Relaxed structures: Pb2STe

One point defect at a time was put into Pb2STe: S vacancy; Te-on-Pb antisite; Li interstitial. The perfect cell has 28 atoms. Its lattice was held, and the atoms relaxed.

A neutral S vacancy in Pb2STe (R-3m), 28-atom cell, relaxed in PBEsol (VASP):
{"group": "R-3", "cell": {"a": 11.541, "c": 21.336}, "sites": [["Pb", "6c", 0, 0, 0.2585], ["Pb", "18f", 0.0429, 0.8097, 0.9273], ["Pb", "18f", 0.0493, 0.8102, 0.4079], ["S", "18f", 0.049, 0.8102, 0.6666], ["Te", "3b", 0, 0, 0.5], ["Te", "18f", 0.0436, 0.8067, 0.1669]]}

A neutral Te-on-Pb antisite in Pb2STe (R-3m), 28-atom cell, relaxed in PBEsol (VASP):
28
Lattice="-6.543 1.2592 7.1119 4.362 5.0368 7.1119 -2.181 6.296 -7.1119" pbc="T T T"
Pb -2.33 6.266 -1.643
S -0.393 7.518 -0.178
S -2.144 3.825 0.017
S -4.477 7.557 0.009
Te 2.267 8.754 1.534
Pb -2.203 1.277 1.572
Pb -0.086 5.101 1.641
Pb -6.571 8.801 1.646
Pb -2.271 8.775 1.557
Pb -4.379 5.087 1.684
Te 0.139 9.907 3.184
Te -0.042 2.568 3.538
Te 2.212 6.461 3.479
Te -4.318 2.484 3.556
Te -4.395 10.089 3.6
Te -2.19 6.38 3.653
Te -6.386 6.375 3.792
Pb -6.554 3.877 5.548
Pb -0.003 7.58 5.542
Pb -2.168 11.293 5.539
Pb 2.124 3.675 5.572
Pb -2.228 3.81 5.553
Pb -4.446 7.649 5.738
S -0.013 5.113 7.071
S -4.351 5.019 7.192
S -2.067 8.903 7.235
S -4.233 12.325 7.162
Pb -2.178 6.271 8.74

A neutral Li interstitial in Pb2STe (R-3m), 28-atom cell, relaxed in PBEsol (VASP):
{"group": "R3", "cell": {"a": 11.541, "c": 21.336}, "sites": [["Li", "3a", 0, 0, 0.8298], ["Pb", "3a", 0, 0, 0.4539], ["Pb", "3a", 0, 0, 0.9793], ["Pb", "9b", 0.0448, 0.805, 0.1222], ["Pb", "9b", 0.0527, 0.8136, 0.6433], ["Pb", "9b", 0.1236, 0.4025, 0.4532], ["Pb", "9b", 0.1437, 0.4289, 0.9708], ["S", "3a", 0, 0, 0.7175], ["S", "9b", 0.0463, 0.8105, 0.38], ["S", "9b", 0.1421, 0.4306, 0.7149], ["Te", "3a", 0, 0, 0.2132], ["Te", "9b", 0.0455, 0.8088, 0.8813], ["Te", "9b", 0.1497, 0.4307, 0.2163]]}
